Relaxed structures: Al

In pure Al, one Al atom in 36 was replaced by In or Pb. All runs used one cell of 36 atoms, in which the atoms and the lattice relaxed.

Al (I4/mmm), relaxed in r2SCAN:
{"group": "I4/mmm", "cell": {"a": 2.811, "c": 4.028}, "sites": [["Al", "2a", 0, 0, 0]]}

Al (I4/mmm), relaxed in HSE06:
{"group": "I4/mmm", "cell": {"a": 2.831, "c": 4.06}, "sites": [["Al", "2a", 0, 0, 0]]}

In substituting for Al in Al (I4/mmm), 1 in 36, relaxed in r2SCAN:
{"group": "I4/mmm", "cell": {"a": 11.992, "c": 8.104}, "sites": [["Al", "2b", 0, 0, 0.5], ["Al", "4d", 0, 0.5, 0.25], ["Al", "8h", 0.1666, 0.1666, 0.5], ["Al", "8h", 0.1706, 0.1706, 0], ["Al", "8i", 0, 0.3325, 0], ["Al", "8j", 0, 0.3356, 0.5], ["Al", "16k", 0.1664, 0.3336, 0.25], ["Al", "16n", 0, 0.1705, 0.2564], ["In", "2a", 0, 0, 0]]}

In substituting for Al in Al (I4/mmm), 1 in 36, relaxed in PBEsol:
{"group": "I4/mmm", "cell": {"a": 12.065, "c": 8.133}, "sites": [["Al", "2b", 0, 0, 0.5], ["Al", "4d", 0, 0.5, 0.25], ["Al", "8h", 0.1666, 0.1666, 0.5], ["Al", "8h", 0.1705, 0.1705, 0], ["Al", "8i", 0, 0.3325, 0], ["Al", "8j", 0, 0.3357, 0.5], ["Al", "16k", 0.1664, 0.3336, 0.25], ["Al", "16n", 0, 0.1703, 0.2563], ["In", "2a", 0, 0, 0]]}

In substituting for Al in Al (I4/mmm), 1 in 36, relaxed in HSE06:
{"group": "I4/mmm", "cell": {"a": 12.077, "c": 8.17}, "sites": [["Al", "2b", 0, 0, 0.5], ["Al", "4d", 0, 0.5, 0.25], ["Al", "8h", 0.1665, 0.1665, 0.5], ["Al", "8h", 0.1708, 0.1708, 0], ["Al", "8i", 0, 0.3325, 0], ["Al", "8j", 0, 0.3357, 0.5], ["Al", "16k", 0.1664, 0.3336, 0.25], ["Al", "16n", 0, 0.1705, 0.2566], ["In", "2a", 0, 0, 0]]}

Pb substituting for Al in Al (I4/mmm), 1 in 36, relaxed in r2SCAN:
{"group": "I4/mmm", "cell": {"a": 12.056, "c": 8.118}, "sites": [["Al", "2b", 0, 0, 0.5], ["Al", "4d", 0, 0.5, 0.25], ["Al", "8h", 0.1665, 0.1665, 0.5], ["Al", "8h", 0.1732, 0.1732, 0], ["Al", "8i", 0, 0.332, 0], ["Al", "8j", 0, 0.3373, 0.5], ["Al", "16k", 0.1662, 0.3338, 0.25], ["Al", "16n", 0, 0.1731, 0.2607], ["Pb", "2a", 0, 0, 0]]}

Pb substituting for Al in Al (I4/mmm), 1 in 36, relaxed in PBEsol:
{"group": "I4/mmm", "cell": {"a": 12.13, "c": 8.144}, "sites": [["Al", "2b", 0, 0, 0.5], ["Al", "4d", 0, 0.5, 0.25], ["Al", "8h", 0.1665, 0.1665, 0.5], ["Al", "8h", 0.1732, 0.1732, 0], ["Al", "8i", 0, 0.3317, 0], ["Al", "8j", 0, 0.3377, 0.5], ["Al", "16k", 0.1661, 0.3339, 0.25], ["Al", "16n", 0, 0.1731, 0.2607], ["Pb", "2a", 0, 0, 0]]}

Pb substituting for Al in Al (I4/mmm), 1 in 36, relaxed in HSE06:
{"group": "I4/mmm", "cell": {"a": 12.146, "c": 8.178}, "sites": [["Al", "2b", 0, 0, 0.5], ["Al", "4d", 0, 0.5, 0.25], ["Al", "8h", 0.1663, 0.1663, 0.5], ["Al", "8h", 0.1734, 0.1734, 0], ["Al", "8i", 0, 0.3319, 0], ["Al", "8j", 0, 0.3375, 0.5], ["Al", "16k", 0.1662, 0.3338, 0.25], ["Al", "16n", 0, 0.1731, 0.2609], ["Pb", "2a", 0, 0, 0]]}
